Pb5S2Se2Te (C2/m)

This crystal was built from Ge5S2Se2Te (C2/m; itself made from GeSe by substitution) by replacing Ge by Pb.

VASP relaxed the cell in r2SCAN, with PBE PAW potentials (S, Se, Te, Pb_d), a 500 eV cutoff, Gaussian smearing of 0.1 eV. That geometry also served for the hybrid HSE06 (VASP). A copy was also relaxed with PBEsol (VASP) and the machine-learned potential PET-OMat-S.

Computing times, on virtual CPUs of a shared AMD EPYC server
Method | k-points | One run
r2SCAN (VASP) | 5×5×4 | not given
r2SCAN (GPAW) | 5×5×4 | 42 min on 8 CPUs
PBEsol (VASP) | 5×5×4 | not given
SCAN (VASP) | 5×5×4 | not given
SCAN+rVV10 (VASP) | 5×5×4 | not given
HSE06 (VASP) | 3×3×2 | not given
PET-OMat-S | n/a | under 1 s on 1 CPU
One run is the wall time to compute the 10-atom cell from scratch, at fixed geometry with those k-points, plus any analysis of its bands, orbitals and charges, which differs between methods.

Spin-orbit coupling is left out of the properties listed below, though the crystal holds Pb and Te. The formation energy's elemental references include the S8 molecule.

The crystal is monoclinic (C2/m). Its primitive cell in fractional coordinates:
a, b, c = 7.563, 7.563, 9.739 Å; α, β, γ = 130.15°, 130.15°, 48.38°
S 0.2036 0.2036 0.8083
S 0.7964 0.7964 0.1917
Pb 0.8961 0.8961 0.579
Pb 0.6937 0.6937 0.8072
Pb 0.5 0.5 0
Pb 0.3063 0.3063 0.1928
Pb 0.1039 0.1039 0.421
Se 0.6073 0.6073 0.4078
Se 0.3927 0.3927 0.5922
Te 0 0 0

Property | r2SCAN | HSE06 | PBEsol | PET-OMat-S
Band gap (eV) | 0.65 | 0.79 | 0.19 | n/a
Formation energy (eV/atom) | −0.618 | n/a | −0.484 | −0.507
Volume per atom (Å³) | 29.46 | n/a | 28.35 | 29.96

In r2SCAN the gap is direct; the valence edge is mainly Pb s, Te p and Se p; the conduction edge is mainly Pb p.

At 0 K, PET-OMat-S finds it unstable, with imaginary vibration at the zone centre (down to 54i cm⁻¹).